Relaxed structures: Zn3S2Te

One point defect at a time was put into Zn3S2Te: Te vacancy; O interstitial. The perfect cell has 24 atoms. Its lattice was held, and the atoms relaxed.

Zn3S2Te (R3m), relaxed in BLYP+D3(BJ) (SIESTA):
{"group": "R3m", "cell": {"a": 4.0, "c": 29.656}, "sites": [["S", "3a", 0, 0, 0.4757], ["S", "3a", 0, 0, 0.9124], ["Te", "3a", 0, 0, 0.6963], ["Zn", "3a", 0, 0, 0.5555], ["Zn", "3a", 0, 0, 0.7856], ["Zn", "3a", 0, 0, 0.9912]]}

A neutral Te vacancy in Zn3S2Te (R3m), 24-atom cell, relaxed in r2SCAN (VASP):
{"group": "R3m", "cell": {"a": 7.972, "c": 29.399}, "sites": [["S", "3a", 0, 0, 0.4114], ["S", "3a", 0, 0, 0.9725], ["S", "9b", 0.1685, 0.337, 0.3088], ["S", "9b", 0.1702, 0.3405, 0.7464], ["Te", "9b", 0.1721, 0.3443, 0.5249], ["Zn", "3a", 0, 0, 0.0515], ["Zn", "3a", 0, 0, 0.3059], ["Zn", "3a", 0, 0, 0.4936], ["Zn", "9b", 0.1678, 0.3356, 0.6143], ["Zn", "9b", 0.1699, 0.3398, 0.3906], ["Zn", "9b", 0.2093, 0.4186, 0.8269]]}

A neutral Te vacancy in Zn3S2Te (R3m), 24-atom cell, relaxed in PBEsol (VASP):
{"group": "R3m", "cell": {"a": 7.917, "c": 29.237}, "sites": [["S", "3a", 0, 0, 0.0277], ["S", "3a", 0, 0, 0.5887], ["S", "9b", 0.0048, 0.5024, 0.0245], ["S", "9b", 0.0073, 0.5037, 0.5868], ["Te", "9b", 0.0128, 0.5064, 0.8086], ["Zn", "3a", 0, 0, 0.5065], ["Zn", "3a", 0, 0, 0.6933], ["Zn", "3a", 0, 0, 0.9485], ["Zn", "9b", 0.0021, 0.5011, 0.7191], ["Zn", "9b", 0.0065, 0.5033, 0.9427], ["Zn", "9b", 0.0871, 0.5436, 0.5065]]}

A neutral Te vacancy in Zn3S2Te (R3m), 24-atom cell, relaxed in BLYP+D3(BJ) (SIESTA):
{"group": "R3m", "cell": {"a": 8.0, "c": 29.656}, "sites": [["S", "3a", 0, 0, 0.0277], ["S", "3a", 0, 0, 0.5877], ["S", "9b", 0.0048, 0.5024, 0.0247], ["S", "9b", 0.008, 0.504, 0.5863], ["Te", "9b", 0.0153, 0.5076, 0.8087], ["Zn", "3a", 0, 0, 0.5057], ["Zn", "3a", 0, 0, 0.6991], ["Zn", "3a", 0, 0, 0.9489], ["Zn", "9b", 0.0016, 0.5008, 0.7193], ["Zn", "9b", 0.0046, 0.5023, 0.9422], ["Zn", "9b", 0.0972, 0.5486, 0.5055]]}

A neutral O interstitial in Zn3S2Te (R3m), 24-atom cell, relaxed in r2SCAN (VASP):
25
Lattice="7.9721 0 0 -3.9861 -6.9041 0 -3.9861 2.3014 -9.7997" pbc="T T T"
Te -1.939 -3.388 -9.023
Te -3.903 0.006 -9.021
Te -5.915 -3.42 -8.937
Te 0.061 0.033 -8.737
Zn -1.852 -3.305 -6.408
Zn 4.185 0.046 -6.407
Zn 2.068 -3.409 -6.29
Zn 0.238 0.142 -5.778
S 2.312 1.335 -5.77
S -3.885 -2.244 -5.668
S 0.103 -2.248 -5.558
S -1.898 1.215 -5.556
O 0.648 0.376 -3.651
Zn -1.659 -5.558 -3.449
Zn 3.975 -2.302 -3.346
Zn 1.8 -5.726 -3.237
Zn -0.081 -2.479 -3.241
S 1.999 -3.444 -2.579
S -2.068 -3.475 -2.515
S -0.376 -0.215 -2.533
S 3.929 -0.048 -2.515
Zn 2.152 -3.362 -0.26
Zn -2.017 -3.394 -0.18
Zn 4.033 -0.054 -0.18
Zn 0.082 0.04 -0.224

A neutral O interstitial in Zn3S2Te (R3m), 24-atom cell, relaxed in PBEsol (VASP):
25
Lattice="7.917 0 0 -3.9585 -6.8564 0 -3.9585 2.2855 -9.7457" pbc="T T T"
Te -1.923 -3.359 -8.972
Te -3.869 0.014 -8.973
Te -5.866 -3.387 -8.878
Te 0.057 0.033 -8.654
Zn -1.839 -3.279 -6.373
Zn 4.156 0.047 -6.374
Zn 2.048 -3.388 -6.25
Zn 0.237 0.138 -5.765
S 2.299 1.328 -5.739
S -3.859 -2.228 -5.644
S 0.101 -2.234 -5.526
S -1.886 1.204 -5.526
O 0.645 0.378 -3.648
Zn -1.637 -5.516 -3.427
Zn 3.942 -2.297 -3.335
Zn 1.776 -5.698 -3.218
Zn -0.085 -2.468 -3.218
S 1.983 -3.428 -2.57
S -2.063 -3.45 -2.492
S -0.375 -0.216 -2.522
S 3.896 -0.063 -2.492
Zn 2.147 -3.333 -0.268
Zn -2.005 -3.357 -0.174
Zn 4.007 -0.059 -0.174
Zn 0.091 0.052 -0.236
